Computed properties of AlGa7P7Sb (Cm)

This crystal was derived from Ga8P7Sb (Cm; itself made from GaP by substitution) by replacing 12.5% of the Ga by Al in an ordered pattern.

How was it computed?
The geometry is from PBE (VASP, 450 eV cutoff) under symmetry constraints. Single-point runs followed with the hybrid HSE06@PBE (GPAW).

Computing times, on virtual CPUs of a shared server
Method | k-points | One run
PBE (VASP) | 6×4×6 | not given
HSE06@PBE (GPAW) | 4×2×4 | 13 min on 4 CPUs
One run is the wall time to compute the 16-atom cell from scratch, at fixed geometry with those k-points, plus any analysis of its bands, orbitals and charges, which differs between methods.

The formation energy's elemental references include orthorhombic P.

Where are the atoms?
data_AlGa7P7Sb
_symmetry_space_group_name_H-M 'Cm'
_symmetry_Int_Tables_number 8
_cell_length_a 26.873
_cell_length_b 3.944
_cell_length_c 6.827
_cell_angle_alpha 90
_cell_angle_beta 104.67
_cell_angle_gamma 90
loop_
_atom_site_label
_atom_site_fract_x
_atom_site_fract_y
_atom_site_fract_z
P1 0.2792 0 0.6078
P2 0.9061 0 0.5757
P3 0.7786 0 0.1152
P4 0.5331 0 0.8628
P5 0.1577 0 0.8251
P6 0.035 0 0.3731
P7 0.6552 0 0.3213
Al1 0.3714 0 0.6821
Ga1 0.0003 0 0.6669
Ga2 0.8699 0 0.225
Ga3 0.508 0 0.1759
Ga4 0.6259 0 0.9558
Ga5 0.2502 0 0.9164
Ga6 0.1267 0 0.4637
Ga7 0.7471 0 0.4132
Sb1 0.4074 0 0.0722

What does the calculation predict?
Method | Band gap (eV) | Formation energy (eV/atom) | Volume per atom (Å³)
PBE | 0.31 | −0.364 | 21.88
HSE06@PBE | 0.99 | n/a | n/a

In PBE the gap is direct; the valence edge is mainly Sb p and Ga p; the conduction edge is mainly Ga s and P s.

What is known of its stability?
At 0 K, the machine-learned potential SevenNet-0 finds no imaginary vibration in a supercell of 64 atoms. Its PBE energy of mixing from Ga8P7Sb and Al8P7Sb in the Cm structure is +4 meV/atom.